Relaxed structures: Mn3Pt

In Mn3Pt, every Pt atom was replaced by Ni, Cu, Pd or Ir. Each began in the structure of Mn3Pt, and the atoms and the lattice relaxed within its symmetry.

Mn3Pt (Pm-3m), spin-polarized, relaxed in rMS-RPBEl (VASP) (doubtful):
{"group": "Pm-3m", "cell": {"a": 3.629}, "sites": [["Mn", "3c", 0, 0.5, 0.5], ["Pt", "1a", 0, 0, 0]]}

Mn3Ni (Pm-3m), relaxed in optB86b-vdW (VASP) (doubtful):
{"group": "Pm-3m", "cell": {"a": 3.468}, "sites": [["Mn", "3c", 0, 0.5, 0.5], ["Ni", "1a", 0, 0, 0]]}

Mn3Ni (Pm-3m), relaxed in rMS-RPBEl (VASP) (doubtful):
{"group": "Pm-3m", "cell": {"a": 3.46}, "sites": [["Mn", "3c", 0, 0.5, 0.5], ["Ni", "1a", 0, 0, 0]]}

Mn3Cu (Pm-3m), spin-polarized, relaxed in PBEsol (our DFT code):
{"group": "Pm-3m", "cell": {"a": 3.483}, "sites": [["Cu", "1a", 0, 0, 0], ["Mn", "3c", 0, 0.5, 0.5]]}

Mn3Cu (Pm-3m), spin-polarized, relaxed in optB86b-vdW (VASP):
{"group": "Pm-3m", "cell": {"a": 3.505}, "sites": [["Cu", "1a", 0, 0, 0], ["Mn", "3c", 0, 0.5, 0.5]]}

Mn3Cu (Pm-3m), spin-polarized, relaxed in rMS-RPBEl (VASP) (doubtful):
{"group": "Pm-3m", "cell": {"a": 3.511}, "sites": [["Cu", "1a", 0, 0, 0], ["Mn", "3c", 0, 0.5, 0.5]]}

Mn3Pd (Pm-3m), spin-polarized, unstable to distortion according to a learned potential, relaxed in PBEsol (our DFT code):
{"group": "Pm-3m", "cell": {"a": 3.576}, "sites": [["Mn", "3c", 0, 0.5, 0.5], ["Pd", "1a", 0, 0, 0]]}

Mn3Pd (Pm-3m), spin-polarized, unstable to distortion according to a learned potential, relaxed in optB86b-vdW (VASP):
{"group": "Pm-3m", "cell": {"a": 3.596}, "sites": [["Mn", "3c", 0, 0.5, 0.5], ["Pd", "1a", 0, 0, 0]]}

Mn3Pd (Pm-3m), spin-polarized, unstable to distortion according to a learned potential, relaxed in rMS-RPBEl (VASP) (doubtful):
{"group": "Pm-3m", "cell": {"a": 3.624}, "sites": [["Mn", "3c", 0, 0.5, 0.5], ["Pd", "1a", 0, 0, 0]]}

Mn3Ir (Pm-3m), spin-polarized, relaxed in optB86b-vdW (VASP):
{"group": "Pm-3m", "cell": {"a": 3.593}, "sites": [["Ir", "1a", 0, 0, 0], ["Mn", "3c", 0, 0.5, 0.5]]}

Mn3Ir (Pm-3m), spin-polarized, relaxed in rMS-RPBEl (VASP) (doubtful):
{"group": "Pm-3m", "cell": {"a": 3.603}, "sites": [["Ir", "1a", 0, 0, 0], ["Mn", "3c", 0, 0.5, 0.5]]}

Mn3Cu (Pm-3m), held on the lattice of Mn3Pt, spin-polarized, relaxed in PBEsol (our DFT code):
{"group": "Pm-3m", "cell": {"a": 3.592}, "sites": [["Cu", "1a", 0, 0, 0], ["Mn", "3c", 0, 0.5, 0.5]]}

Mn3Cu (Pm-3m), held on the lattice of Mn3Pt, spin-polarized, relaxed in optB86b-vdW (VASP) (doubtful):
{"group": "Pm-3m", "cell": {"a": 3.614}, "sites": [["Cu", "1a", 0, 0, 0], ["Mn", "3c", 0, 0.5, 0.5]]}

Mn3Cu (Pm-3m), held on the lattice of Mn3Pt, spin-polarized, relaxed in rMS-RPBEl (VASP) (doubtful):
{"group": "Pm-3m", "cell": {"a": 3.629}, "sites": [["Cu", "1a", 0, 0, 0], ["Mn", "3c", 0, 0.5, 0.5]]}
